Tetragonal Pt4NiCuGa2 from first principles

This crystal was modelled from Pd4NiCuGa2 (P4/mmm) by replacing Pd by Pt.

How was it computed?
Our DFT code relaxed the cell in r2SCAN, with our DFT code's soft PAW datasets, plane waves to 500 eV, Gaussian smearing of 0.1 eV. A copy was also relaxed with the hybrid HSE06 (our DFT code), PBEsol (our DFT code) and the machine-learned potential PET-OMat-S.

Computing times, on virtual CPUs of a shared AMD EPYC server
Method | k-points | One run
r2SCAN (our DFT code) | 9×9×7 | 64 s on 1 CPU
r2SCAN (VASP) | 9×9×7 | not given
PBEsol (our DFT code) | 9×9×7 | 45 s on 1 CPU
MS1 (VASP) | 9×9×7 | not given
r2SCAN (our DFT code, second run) | 9×9×7 | 36 s on 1 CPU
HSEsol (our DFT code) | 7×7×6 | 59 s on 6 CPUs
HSE06 (our DFT code) | 7×7×6 | 94 s on 6 CPUs
PET-OMat-S | n/a | under 1 s on 1 CPU
One run is the wall time to compute the 8-atom cell from scratch, at fixed geometry with those k-points, plus any analysis of its bands, orbitals and charges, which differs between methods.

A machine-learned potential finds that this structure, once disturbed, distorts and gains at least 35 meV per atom. The properties listed below are for a state with no moment on Ni. HSE06 tends to make a metal's bands too wide and its moments too large, so a GGA is often nearer to measurement. The density of states is a broadened average over interpolated bands, and can be 20% or more from the value at the Fermi level itself.

Where are the atoms?
The crystal is tetragonal (P4/mmm). Its primitive cell in fractional coordinates:
a, b, c = 4.417, 4.417, 5.674 Å; α, β, γ = 90°, 90°, 90°
Ni 0 0 0
Cu 0.5 0.5 0.5
Ga 0 0 0.5
Ga 0.5 0.5 0
Pt 0 0.5 0.2475
Pt 0 0.5 0.7525
Pt 0.5 0 0.2475
Pt 0.5 0 0.7525

What does the calculation predict?
Property | r2SCAN | HSE06 | PBEsol | PET-OMat-S
Formation energy (eV/atom) | −0.444 | −0.552 | −0.425 | −0.417
Volume per atom (Å³) | 13.84 | 13.83 | 13.67 | 14.22
Density of states at E_F (states/eV per atom) | 0.51 | 0.32 | 0.53 | n/a
Highest phonon at Γ (cm⁻¹) | n/a | 232 | 230 | 214

It has no band gap in r2SCAN, and the states at the Fermi level are mainly Ni d and Pt d. It has none in HSEsol or HSE06 either.

What is known of its stability?
At 0 K, PBEsol finds it unstable against strain.